Crystal record: CsAsTe2 (P4/mbm)

This crystal was derived from KAsTe2 (P4/mbm; itself made from KAuSe2 by substitution) by replacing K by Cs.

VASP relaxed the cell in r2SCAN, with PBE PAW potentials (As, Te, Cs_sv), a 450 eV cutoff, Gaussian smearing of 0.1 eV. That geometry also served for WC (GPAW). A copy was also relaxed with PBEsol (VASP) and the machine-learned potential PET-MAD-S 1.6.

Computing times, on virtual CPUs of a shared AMD EPYC server
Method | k-points | One run
r2SCAN (VASP) | 5×5×10 | not given
r2SCAN (GPAW) | 5×5×10 | 2.9 min on 6 CPUs
PBEsol (VASP) | 5×5×10 | not given
WC (GPAW) | 5×5×10 | 3.1 min on 2 CPUs
r2SCAN+rVV10 (VASP) | 5×5×10 | not given
PET-MAD-S 1.6 | n/a | under 1 s on 1 CPU
One run is the wall time to compute the 8-atom cell from scratch, at fixed geometry with those k-points, plus any analysis of its bands, orbitals and charges, which differs between methods.

A machine-learned potential finds that this structure, once disturbed, distorts and gains at least 197 meV per atom. The density of states is a broadened average over interpolated bands, and can be 20% or more from the value at the Fermi level itself.

The crystal is tetragonal (P4/mbm). Its primitive cell in JSON:
{"lattice_angstrom": [[8.9958, 0.0, 0.0], [0.0, 8.9958, 0.0], [0.0, 0.0, 3.875]], "species": ["Cs", "Cs", "As", "As", "Te", "Te", "Te", "Te"], "fractional": [[0.5, 0.5, 0.0], [0.0, 0.0, 0.0], [0.0, 0.5, 0.0], [0.5, 0.0, 0.0], [0.345, 0.155, 0.5], [0.845, 0.345, 0.5], [0.155, 0.655, 0.5], [0.655, 0.845, 0.5]]}

At 0 K, PET-MAD-S 1.6 finds it unstable, with imaginary vibration at the zone centre (down to 113i cm⁻¹).

Method | Formation energy (eV/atom) | Volume per atom (Å³) | Bulk modulus (GPa) | Density of states at E_F (states/eV per atom)
r2SCAN | −0.336 | 39.20 | n/a | 0.65
PBEsol | −0.242 | 36.75 | n/a | 0.70
PET-MAD-S 1.6 | −0.362 | 39.72 | 17 | n/a
WC | n/a | n/a | n/a | 0.72

It has no band gap in r2SCAN, and the states at the Fermi level are mainly Te p and As p.